Relaxed structures: Sn

Biaxial strain was applied to pure Sn in the (110) plane. Positive strain is tensile. The atoms and the rest of the lattice relaxed, so that the only stress is the imposed one.

Sn (Fd-3m), -1% biaxial strain in the (110) plane, relaxed in r2SCAN (our DFT code):
{"group": "Imma", "cell": {"a": 4.597, "b": 4.673, "c": 6.501}, "sites": [["Sn", "4e", 0, 0.25, 0.3764]]}

Sn (Fd-3m), -1% biaxial strain in the (110) plane, relaxed in PBEsol (our DFT code):
{"group": "Imma", "cell": {"a": 4.579, "b": 4.662, "c": 6.475}, "sites": [["Sn", "4e", 0, 0.25, 0.3767]]}

Sn (Fd-3m), -1% biaxial strain in the (110) plane, relaxed in LAK (VASP):
{"group": "Imma", "cell": {"a": 4.709, "b": 4.783, "c": 6.659}, "sites": [["Sn", "4e", 0, 0.25, 0.3762]]}

Sn (Fd-3m), -1% biaxial strain in the (110) plane, relaxed in mBEEF (VASP):
{"group": "Imma", "cell": {"a": 4.59, "b": 4.662, "c": 6.491}, "sites": [["Sn", "4e", 0, 0.25, 0.3761]]}

Sn (Fd-3m), -1% biaxial strain in the (110) plane, relaxed in HSE06 (our DFT code):
{"group": "Imma", "cell": {"a": 4.589, "b": 4.663, "c": 6.49}, "sites": [["Sn", "4e", 0, 0.25, 0.3763]]}

Sn (Fd-3m), -1% biaxial strain in the (110) plane, relaxed in LDA (SIESTA):
{"group": "Imma", "cell": {"a": 4.547, "b": 4.63, "c": 6.431}, "sites": [["Sn", "4e", 0, 0.25, 0.3767]]}

Sn (Fd-3m), -0.5% biaxial strain in the (110) plane, relaxed in r2SCAN (our DFT code):
{"group": "Imma", "cell": {"a": 4.62, "b": 4.658, "c": 6.534}, "sites": [["Sn", "4e", 0, 0.25, 0.3757]]}

Sn (Fd-3m), -0.5% biaxial strain in the (110) plane, relaxed in PBEsol (our DFT code):
{"group": "Imma", "cell": {"a": 4.602, "b": 4.643, "c": 6.508}, "sites": [["Sn", "4e", 0, 0.25, 0.3759]]}

Sn (Fd-3m), -0.5% biaxial strain in the (110) plane, relaxed in LAK (VASP):
{"group": "Imma", "cell": {"a": 4.733, "b": 4.769, "c": 6.693}, "sites": [["Sn", "4e", 0, 0.25, 0.3756]]}

Sn (Fd-3m), -0.5% biaxial strain in the (110) plane, relaxed in mBEEF (VASP):
{"group": "Imma", "cell": {"a": 4.613, "b": 4.65, "c": 6.523}, "sites": [["Sn", "4e", 0, 0.25, 0.3756]]}

Sn (Fd-3m), -0.5% biaxial strain in the (110) plane, relaxed in HSE06 (our DFT code):
{"group": "Imma", "cell": {"a": 4.613, "b": 4.649, "c": 6.523}, "sites": [["Sn", "4e", 0, 0.25, 0.3756]]}

Sn (Fd-3m), -0.5% biaxial strain in the (110) plane, relaxed in LDA (SIESTA):
{"group": "Imma", "cell": {"a": 4.57, "b": 4.611, "c": 6.464}, "sites": [["Sn", "4e", 0, 0.25, 0.3758]]}

Sn (Fd-3m), +0.5% biaxial strain in the (110) plane, relaxed in r2SCAN (our DFT code):
{"group": "Imma", "cell": {"a": 4.629, "b": 4.666, "c": 6.599}, "sites": [["Sn", "4e", 0, 0.25, 0.3756]]}

Sn (Fd-3m), +0.5% biaxial strain in the (110) plane, relaxed in PBEsol (our DFT code):
{"group": "Imma", "cell": {"a": 4.607, "b": 4.648, "c": 6.573}, "sites": [["Sn", "4e", 0, 0.25, 0.3758]]}

Sn (Fd-3m), +0.5% biaxial strain in the (110) plane, relaxed in LAK (VASP):
{"group": "Imma", "cell": {"a": 4.744, "b": 4.78, "c": 6.76}, "sites": [["Sn", "4e", 0, 0.25, 0.3756]]}

Sn (Fd-3m), +0.5% biaxial strain in the (110) plane, relaxed in mBEEF (VASP):
{"group": "Imma", "cell": {"a": 4.622, "b": 4.659, "c": 6.589}, "sites": [["Sn", "4e", 0, 0.25, 0.3757]]}

Sn (Fd-3m), +0.5% biaxial strain in the (110) plane, relaxed in HSE06 (our DFT code):
{"group": "Imma", "cell": {"a": 4.623, "b": 4.659, "c": 6.589}, "sites": [["Sn", "4e", 0, 0.25, 0.3756]]}

Sn (Fd-3m), +0.5% biaxial strain in the (110) plane, relaxed in LDA (SIESTA):
{"group": "Imma", "cell": {"a": 4.576, "b": 4.616, "c": 6.529}, "sites": [["Sn", "4e", 0, 0.25, 0.3758]]}

Sn (Fd-3m), +1% biaxial strain in the (110) plane, relaxed in r2SCAN (our DFT code):
{"group": "Imma", "cell": {"a": 4.615, "b": 4.69, "c": 6.632}, "sites": [["Sn", "4e", 0, 0.25, 0.3763]]}

Sn (Fd-3m), +1% biaxial strain in the (110) plane, relaxed in PBEsol (our DFT code):
{"group": "Imma", "cell": {"a": 4.59, "b": 4.671, "c": 6.606}, "sites": [["Sn", "4e", 0, 0.25, 0.3766]]}

Sn (Fd-3m), +1% biaxial strain in the (110) plane, relaxed in PBEsol+D3(BJ) (VASP):
{"group": "Imma", "cell": {"a": 4.543, "b": 4.626, "c": 6.542}, "sites": [["Sn", "4e", 0, 0.25, 0.3767]]}

Sn (Fd-3m), +1% biaxial strain in the (110) plane, relaxed in LAK (VASP):
{"group": "Imma", "cell": {"a": 4.732, "b": 4.804, "c": 6.794}, "sites": [["Sn", "4e", 0, 0.25, 0.3761]]}

Sn (Fd-3m), +1% biaxial strain in the (110) plane, relaxed in mBEEF (VASP):
{"group": "Imma", "cell": {"a": 4.609, "b": 4.682, "c": 6.622}, "sites": [["Sn", "4e", 0, 0.25, 0.3766]]}

Sn (Fd-3m), +1% biaxial strain in the (110) plane, relaxed in HSE06 (our DFT code):
{"group": "Imma", "cell": {"a": 4.611, "b": 4.682, "c": 6.622}, "sites": [["Sn", "4e", 0, 0.25, 0.3761]]}

Sn (Fd-3m), +1% biaxial strain in the (110) plane, relaxed in LDA (SIESTA):
{"group": "Imma", "cell": {"a": 4.559, "b": 4.639, "c": 6.561}, "sites": [["Sn", "4e", 0, 0.25, 0.3766]]}

Sn (Fd-3m), +1% biaxial strain in the (110) plane, other dimensions held, relaxed in r2SCAN (our DFT code):
{"group": "Imma", "cell": {"a": 4.643, "b": 4.69, "c": 6.632}, "sites": [["Sn", "4e", 0, 0.25, 0.3758]]}

Sn (Fd-3m), +1% biaxial strain in the (110) plane, other dimensions held, relaxed in PBEsol (our DFT code):
{"group": "Imma", "cell": {"a": 4.625, "b": 4.671, "c": 6.606}, "sites": [["Sn", "4e", 0, 0.25, 0.3759]]}

Sn (Fd-3m), +1% biaxial strain in the (110) plane, other dimensions held, relaxed in LAK (VASP):
{"group": "Imma", "cell": {"a": 4.756, "b": 4.804, "c": 6.794}, "sites": [["Sn", "4e", 0, 0.25, 0.3757]]}

Sn (Fd-3m), +1% biaxial strain in the (110) plane, other dimensions held, relaxed in mBEEF (VASP):
{"group": "Imma", "cell": {"a": 4.636, "b": 4.682, "c": 6.622}, "sites": [["Sn", "4e", 0, 0.25, 0.3761]]}

Sn (Fd-3m), +1% biaxial strain in the (110) plane, other dimensions held, relaxed in HSE06 (our DFT code):
{"group": "Imma", "cell": {"a": 4.636, "b": 4.682, "c": 6.622}, "sites": [["Sn", "4e", 0, 0.25, 0.3757]]}

Sn (Fd-3m), +1% biaxial strain in the (110) plane, other dimensions held, relaxed in LDA (SIESTA):
{"group": "Imma", "cell": {"a": 4.593, "b": 4.639, "c": 6.561}, "sites": [["Sn", "4e", 0, 0.25, 0.3759]]}
